Relaxed structures: SrGaSiH

Biaxial strain was applied to SrGaSiH in the (0001) plane. Positive strain is tensile. The atoms and the rest of the lattice relaxed, so that the only stress is the imposed one.

SrGaSiH (P3m1), relaxed in PBE+D3(BJ) (SIESTA):
{"group": "P3m1", "cell": {"a": 4.172, "c": 4.877}, "sites": [["Ga", "1a", 0, 0, 0.5489], ["H", "1a", 0, 0, 0.9112], ["Si", "1c", "2/3", "1/3", 0.4395], ["Sr", "1b", "1/3", "2/3", 0.9973]]}

SrGaSiH (P3m1), +1.2% biaxial strain in the (0001) plane, relaxed in PBEsol (Quantum ESPRESSO) (doubtful):
{"group": "P3m1", "cell": {"a": 4.199, "c": 4.789}, "sites": [["Ga", "1a", 0, 0, 0.5454], ["H", "1a", 0, 0, 0.9115], ["Si", "1c", "2/3", "1/3", 0.444], ["Sr", "1b", "1/3", "2/3", 0.9961]]}

SrGaSiH (P3m1), +2.4% biaxial strain in the (0001) plane, relaxed in PBEsol (Quantum ESPRESSO) (doubtful):
{"group": "P3m1", "cell": {"a": 4.249, "c": 4.741}, "sites": [["Ga", "1a", 0, 0, 0.5443], ["H", "1a", 0, 0, 0.9133], ["Si", "1c", "2/3", "1/3", 0.4435], ["Sr", "1b", "1/3", "2/3", 0.9957]]}

SrGaSiH (P3m1), +3.6% biaxial strain in the (0001) plane, relaxed in PBEsol (Quantum ESPRESSO) (doubtful):
{"group": "P3m1", "cell": {"a": 4.299, "c": 4.696}, "sites": [["Ga", "1a", 0, 0, 0.5432], ["H", "1a", 0, 0, 0.9151], ["Si", "1c", "2/3", "1/3", 0.4431], ["Sr", "1b", "1/3", "2/3", 0.9955]]}

SrGaSiH (P3m1), +3.6% biaxial strain in the (0001) plane, relaxed in PBE+D3(BJ) (SIESTA):
{"group": "P3m1", "cell": {"a": 4.322, "c": 4.758}, "sites": [["Ga", "1a", 0, 0, 0.5465], ["H", "1a", 0, 0, 0.9157], ["Si", "1c", "2/3", "1/3", 0.4382], ["Sr", "1b", "1/3", "2/3", 0.9965]]}

SrGaSiH (P3m1), +3.6% biaxial strain in the (0001) plane, other dimensions held, relaxed in PBEsol (Quantum ESPRESSO) (doubtful):
{"group": "P3m1", "cell": {"a": 4.299, "c": 4.84}, "sites": [["Ga", "1a", 0, 0, 0.5467], ["H", "1a", 0, 0, 0.9089], ["Si", "1c", "2/3", "1/3", 0.4437], ["Sr", "1b", "1/3", "2/3", 0.9976]]}
